MgZnNI (R3m)

MgZnNI was built from MgZnNCl (R3m; itself made from MgO by substitution) by replacing Cl by I.

PBE+D3(BJ): plane-wave DFT (Quantum ESPRESSO), gave the structure
SevenNet-0+D3(BJ): machine-learned potential, relaxed for itself
r2SCAN+D3(BJ): meta-GGA DFT (our DFT code), relaxed for itself

Computing times, on virtual CPUs of a shared Intel Xeon (Granite Rapids) server
Method | k-points | One run
PBE+D3(BJ) (Quantum ESPRESSO) | 11×11×11 | 4.5 min on 2 CPUs
r2SCAN+D3(BJ) (our DFT code) | 11×11×11 | not given
SevenNet-0+D3(BJ) | n/a | under 1 s on 1 CPU
One run is the wall time to compute the 4-atom cell from scratch, at fixed geometry with those k-points, plus any analysis of its bands, orbitals and charges, which differs between methods.

A machine-learned potential finds that this structure, once disturbed, distorts and gains at least 90 meV per atom. The formation energy's elemental references include the I2 molecule.

data_MgZnNI
_symmetry_space_group_name_H-M 'R3m'
_symmetry_Int_Tables_number 160
_cell_length_a 3.478
_cell_length_b 3.478
_cell_length_c 19.059
_cell_angle_alpha 90
_cell_angle_beta 90
_cell_angle_gamma 120
loop_
_atom_site_label
_atom_site_fract_x
_atom_site_fract_y
_atom_site_fract_z
N1 0 0 0.7525
Mg1 0 0 0.0321
I1 0 0 0.2521
Zn1 0 0 0.4633

Mg has 3 I at 2.95 and 3 N at 2.25 Å; Zn has 3 I at 3.07 and 3 N at 2.18 Å.

At 0 K, PBE+D3(BJ) in our DFT code finds no imaginary vibration at the zone centre, though SevenNet-0+D3(BJ) finds almost no stiffness against one strain.

Formation energy (eV/atom): PBE+D3(BJ) gives −0.410, SevenNet-0+D3(BJ) gives −0.458, r2SCAN+D3(BJ) gives −0.459
Volume per atom (Å³): PBE+D3(BJ) gives 16.64, SevenNet-0+D3(BJ) gives 16.61, r2SCAN+D3(BJ) gives 16.71
Highest TO phonon at Γ (cm⁻¹): SevenNet-0+D3(BJ) gives 382

It has no band gap in PBE+D3(BJ).